Orthorhombic KLaHf2O6 from first principles

This crystal was built from NaLaHf2O6 (Imm2; itself made from NaLaZr2O6 by substitution) by replacing Na by K.

PBE: plane-wave DFT (our DFT code), gave the structure
HSE06: hybrid DFT (our DFT code), at the PBE geometry
SevenNet-l3i5+D3(BJ): machine-learned potential, relaxed for itself
LAK: meta-GGA DFT (VASP), at the PBE geometry

Computing times, on virtual CPUs of a shared Intel Xeon (Granite Rapids) server
Method | k-points | One run
PBE (our DFT code) | 7×7×7 | 2.8 min on 1 CPU
LAK (VASP) | 7×7×7 | not given
HSE06 (our DFT code) | 4×4×4 | 5.7 min on 1 CPU
SevenNet-l3i5+D3(BJ) | n/a | under 1 s on 1 CPU
One run is the wall time to compute the 10-atom cell from scratch, at fixed geometry with those k-points, plus any analysis of its bands, orbitals and charges, which differs between methods.

The crystal is orthorhombic (Imm2). Its primitive cell in POSCAR format:
KLaHf2O6
1.0
-2.9332 4.0912 2.9151
2.9332 -4.0912 2.9151
2.9332 4.0912 -2.9151
O K La Hf
6 1 1 2
Direct
0.9746 0.5013 0.939
0.5623 0.0356 0.061
0.9746 0.0356 0.4733
0.5623 0.5013 0.5267
0.0546 0.0546 0
0.3947 0.8947 0.5
0.5013 0.5013 0
0.9796 0.4796 0.5
0.7492 0.9981 0.7512
0.2469 0.9981 0.2488

La has 5 O at 2.42 to 2.50 Å; Hf has 6 O at 2.06 to 2.14 Å.

Property | PBE | HSE06 | SevenNet-l3i5+D3(BJ) | LAK
Band gap (eV) | 4.01 | 5.72 | n/a | 4.72
Formation energy (eV/atom) | −3.210 | n/a | −3.370 | n/a
Volume per atom (Å³) | 13.99 | n/a | 13.65 | n/a

In PBE the valence edge is mainly O p; the conduction edge is mainly Hf d and La f.

At 0 K, SevenNet-l3i5+D3(BJ) finds it unstable, with imaginary vibration at the zone centre (down to 68i cm⁻¹).